Relaxed structures: SrSc2O4

In SrSc2O4, every Sc atom was replaced by Al or Ga. Each began in the structure of SrSc2O4, and the atoms and the lattice relaxed within its symmetry.

SrGa2O4 (Fd-3m), relaxed in r2SCAN:
{"group": "Fd-3m", "origin": 2, "cell": {"a": 8.891}, "sites": [["Ga", "16d", 0, 0, 0.5], ["O", "32e", 0.0222, 0.0222, 0.7278], ["Sr", "8a", 0.125, 0.125, 0.125]]}

SrGa2O4 (Fd-3m), held on the lattice of SrSc2O4, relaxed in r2SCAN:
{"group": "Fd-3m", "origin": 2, "cell": {"a": 9.256}, "sites": [["Ga", "16d", 0, 0, 0.5], ["O", "32e", 0.023, 0.023, 0.727], ["Sr", "8a", 0.125, 0.125, 0.125]]}

SrGa2O4 (Fd-3m), held on the lattice of SrSc2O4, relaxed in PBEsol:
{"group": "Fd-3m", "origin": 2, "cell": {"a": 9.204}, "sites": [["Ga", "16d", 0, 0, 0.5], ["O", "32e", 0.0224, 0.0224, 0.7276], ["Sr", "8a", 0.125, 0.125, 0.125]]}
